Relaxed structures: CsK3Cl4

In CsK3Cl4, one Cs atom in 4 was replaced by Rb or Ba. All runs used one cell of 32 atoms, in which the atoms and the lattice relaxed.

CsK3Cl4 (C2/m), relaxed in PBE (Quantum ESPRESSO):
{"group": "C2/m", "cell": {"a": 15.373, "b": 4.621, "c": 8.058, "beta": 100.07}, "sites": [["Cl", "4i", 0.1266, 0, 0.3912], ["Cl", "4i", 0.1366, 0.5, 0.863], ["Cs", "2a", 0, 0, 0], ["K", "2d", 0, 0.5, 0.5], ["K", "4i", 0.2468, 0.5, 0.2538]]}

Rb substituting for Cs in CsK3Cl4 (C2/m), 1 in 4, relaxed in PBE (Quantum ESPRESSO):
{"group": "P-1", "cell": {"a": 10.316, "b": 10.335, "c": 12.216, "alpha": 75.15, "beta": 65.15, "gamma": 72.53}, "sites": [["Cl", "2i", 0.0354, 0.7169, 0.9024], ["Cl", "2i", 0.1102, 0.1559, 0.7126], ["Cl", "2i", 0.1345, 0.5906, 0.5477], ["Cl", "2i", 0.2138, 0.0397, 0.3517], ["Cl", "2i", 0.2881, 0.4566, 0.15], ["Cl", "2i", 0.355, 0.9117, 0.9563], ["Cl", "2i", 0.3848, 0.3429, 0.797], ["Cl", "2i", 0.4637, 0.7913, 0.5997], ["Cs", "1h", 0.5, 0.5, 0.5], ["Cs", "2i", 0.25, 0.7485, 0.2505], ["K", "2i", 0.0549, 0.4382, 0.8192], ["K", "2i", 0.124, 0.8759, 0.6271], ["K", "2i", 0.1929, 0.3113, 0.4364], ["K", "2i", 0.3082, 0.1845, 0.0669], ["K", "2i", 0.3736, 0.6273, 0.8759], ["K", "2i", 0.4412, 0.0639, 0.6849], ["Rb", "1a", 0, 0, 0]]}

Ba substituting for Cs in CsK3Cl4 (C2/m), 1 in 4, relaxed in PBE (Quantum ESPRESSO):
{"group": "P-1", "cell": {"a": 10.397, "b": 10.422, "c": 12.292, "alpha": 90.24, "beta": 114.7, "gamma": 107.46}, "sites": [["Ba", "1a", 0, 0, 0], ["Cl", "2i", 0.0594, 0.7349, 0.0911], ["Cl", "2i", 0.0636, 0.2086, 0.5994], ["Cl", "2i", 0.1654, 0.145, 0.2665], ["Cl", "2i", 0.1797, 0.6577, 0.7988], ["Cl", "2i", 0.2902, 0.0811, 0.9602], ["Cl", "2i", 0.3181, 0.5889, 0.4506], ["Cl", "2i", 0.4328, 0.0406, 0.6481], ["Cl", "2i", 0.4385, 0.5443, 0.1501], ["Cs", "1g", 0, 0.5, 0.5], ["Cs", "2i", 0.4918, 0.7447, 0.7458], ["K", "2i", 0.1252, 0.9362, 0.6817], ["K", "2i", 0.1282, 0.4434, 0.1817], ["K", "2i", 0.2512, 0.3775, 0.8744], ["K", "2i", 0.2522, 0.874, 0.3767], ["K", "2i", 0.3708, 0.3114, 0.5644], ["K", "2i", 0.3803, 0.8137, 0.0684]]}
